Cubic FePdAgIn from first principles

FePdAgIn was built from MnPdAgIn (F-43m) by replacing Mn by Fe.

PBEsol: plane-wave DFT (our DFT code), gave the structure
MACE-MPA-0: machine-learned potential, relaxed for itself
r2SCAN: meta-GGA DFT (our DFT code), relaxed for itself
PBE: plane-wave DFT (GPAW), relaxed for itself

Computing times, on virtual CPUs of a shared Intel Xeon (Granite Rapids) server
Method | k-points | One run
PBEsol (our DFT code) | 10×10×10 | 88 s on 1 CPU
PBE (GPAW) | 10×10×10 | not given
r2SCAN (our DFT code) | 10×10×10 | 1.7 min on 1 CPU
MACE-MPA-0 | n/a | under 1 s on 1 CPU
One run is the wall time to compute the 4-atom cell from scratch, at fixed geometry with those k-points, plus any analysis of its bands, orbitals and charges, which differs between methods.

The density of states is a broadened average over interpolated bands, and can be 20% or more from the value at the Fermi level itself. The Fermi velocity is from interpolated bands, which at times puts it 10 to 20% too low. Bulk FePdAgIn was computed with parallel spins. At its relaxed geometry under PBEsol, the lower of two antiparallel starts ends about 65 meV per magnetic atom higher, and no other order was tried.

The crystal is cubic (F-43m). Its primitive cell in POSCAR format:
FePdAgIn
1.0
0 3.1681 3.1681
3.1681 0 3.1681
3.1681 3.1681 0
Fe Pd Ag In
1 1 1 1
Direct
0.5 0.5 0.5
0.75 0.75 0.75
0.25 0.25 0.25
0 0 0

Property | PBEsol | MACE-MPA-0 | r2SCAN | PBE
Formation energy (eV/atom) | 0.023 | 0.034 | −0.035 | 0.013
Spin moment per atom (μB) | 0.78 | n/a | 0.85 | 0.79
Volume per atom (Å³) | 15.90 | 16.82 | 16.40 | 16.74
Density of states at E_F (states/eV per atom) | 0.68 | n/a | 0.49 | 0.63
Highest phonon at Γ (cm⁻¹) | 173 | 161 | n/a | n/a
Mean Fermi velocity (10⁵ m/s) | 4.1 | n/a | 5.2 | 4.4

It has no band gap in PBEsol, and the states at the Fermi level are mainly Fe d.

At 0 K, PBEsol finds almost no stiffness against one strain. In PBEsol it is unstable against its elements.